Relaxed structures: Ti6CuZn

In Ti6CuZn, one Cu atom in 4 was replaced by Pd or Ag. All runs used one cell of 32 atoms, in which the atoms and the lattice relaxed.

Ti6CuZn (P4/mmm), relaxed in HSE06:
{"group": "P4/mmm", "cell": {"a": 3.988, "c": 7.997}, "sites": [["Cu", "1c", 0.5, 0.5, 0], ["Ti", "1a", 0, 0, 0], ["Ti", "1b", 0, 0, 0.5], ["Ti", "4i", 0, 0.5, 0.2475], ["Zn", "1d", 0.5, 0.5, 0.5]]}

Ti6CuZn (P4/mmm), relaxed in HISS:
{"group": "P4/mmm", "cell": {"a": 3.985, "c": 7.988}, "sites": [["Cu", "1c", 0.5, 0.5, 0], ["Ti", "1a", 0, 0, 0], ["Ti", "1b", 0, 0, 0.5], ["Ti", "4i", 0, 0.5, 0.2477], ["Zn", "1d", 0.5, 0.5, 0.5]]}

Pd substituting for Cu in Ti6CuZn (P4/mmm), 1 in 4, relaxed in r2SCAN:
{"group": "I4/mmm", "cell": {"a": 7.965, "c": 15.998}, "sites": [["Cu", "2a", 0, 0, 0], ["Cu", "4c", 0, 0.5, 0], ["Pd", "2b", 0, 0, 0.5], ["Ti", "8f", 0.25, 0.25, 0.25], ["Ti", "8h", 0.2436, 0.2436, 0], ["Ti", "16n", 0, 0.252, 0.3751], ["Ti", "16n", 0, 0.2535, 0.1234], ["Zn", "4d", 0, 0.5, 0.25], ["Zn", "4e", 0, 0, 0.249]]}

Pd substituting for Cu in Ti6CuZn (P4/mmm), 1 in 4, relaxed in PBEsol:
{"group": "I4/mmm", "cell": {"a": 7.882, "c": 15.856}, "sites": [["Cu", "2a", 0, 0, 0], ["Cu", "4c", 0, 0.5, 0], ["Pd", "2b", 0, 0, 0.5], ["Ti", "8f", 0.25, 0.25, 0.25], ["Ti", "8h", 0.2454, 0.2454, 0], ["Ti", "16n", 0, 0.2522, 0.1236], ["Ti", "16n", 0, 0.2527, 0.375], ["Zn", "4d", 0, 0.5, 0.25], ["Zn", "4e", 0, 0, 0.2492]]}

Pd substituting for Cu in Ti6CuZn (P4/mmm), 1 in 4, relaxed in HSE06:
{"group": "I4/mmm", "cell": {"a": 7.987, "c": 16.031}, "sites": [["Cu", "2a", 0, 0, 0], ["Cu", "4c", 0, 0.5, 0], ["Pd", "2b", 0, 0, 0.5], ["Ti", "8f", 0.25, 0.25, 0.25], ["Ti", "8h", 0.2421, 0.2421, 0], ["Ti", "16n", 0, 0.2496, 0.375], ["Ti", "16n", 0, 0.2547, 0.1228], ["Zn", "4d", 0, 0.5, 0.25], ["Zn", "4e", 0, 0, 0.2483]]}

Ag substituting for Cu in Ti6CuZn (P4/mmm), 1 in 4, relaxed in r2SCAN:
{"group": "I4/mmm", "cell": {"a": 7.976, "c": 16.038}, "sites": [["Ag", "2b", 0, 0, 0.5], ["Cu", "2a", 0, 0, 0], ["Cu", "4c", 0, 0.5, 0], ["Ti", "8f", 0.25, 0.25, 0.25], ["Ti", "8h", 0.2415, 0.2415, 0], ["Ti", "16n", 0, 0.2536, 0.1237], ["Ti", "16n", 0, 0.2542, 0.3741], ["Zn", "4d", 0, 0.5, 0.25], ["Zn", "4e", 0, 0, 0.2497]]}

Ag substituting for Cu in Ti6CuZn (P4/mmm), 1 in 4, relaxed in PBEsol:
{"group": "I4/mmm", "cell": {"a": 7.894, "c": 15.888}, "sites": [["Ag", "2b", 0, 0, 0.5], ["Cu", "2a", 0, 0, 0], ["Cu", "4c", 0, 0.5, 0], ["Ti", "8f", 0.25, 0.25, 0.25], ["Ti", "8h", 0.2425, 0.2425, 0], ["Ti", "16n", 0, 0.2524, 0.1239], ["Ti", "16n", 0, 0.2544, 0.3742], ["Zn", "4d", 0, 0.5, 0.25], ["Zn", "4e", 0, 0, 0.25]]}

Ag substituting for Cu in Ti6CuZn (P4/mmm), 1 in 4, relaxed in HSE06:
{"group": "I4/mmm", "cell": {"a": 8.0, "c": 16.058}, "sites": [["Ag", "2b", 0, 0, 0.5], ["Cu", "2a", 0, 0, 0], ["Cu", "4c", 0, 0.5, 0], ["Ti", "8f", 0.25, 0.25, 0.25], ["Ti", "8h", 0.2407, 0.2407, 0], ["Ti", "16n", 0, 0.2536, 0.374], ["Ti", "16n", 0, 0.255, 0.1234], ["Zn", "4d", 0, 0.5, 0.25], ["Zn", "4e", 0, 0, 0.2494]]}

Ag substituting for Cu in Ti6CuZn (P4/mmm), 1 in 4, relaxed in HISS:
{"group": "I4/mmm", "cell": {"a": 7.991, "c": 16.055}, "sites": [["Ag", "2a", 0, 0, 0], ["Cu", "2b", 0, 0, 0.5], ["Cu", "4c", 0, 0.5, 0], ["Ti", "8f", 0.25, 0.25, 0.25], ["Ti", "8h", 0.242, 0.242, 0.5], ["Ti", "16n", 0, 0.2536, 0.126], ["Ti", "16n", 0, 0.254, 0.3762], ["Zn", "4d", 0, 0.5, 0.25], ["Zn", "4e", 0, 0, 0.2503]]}
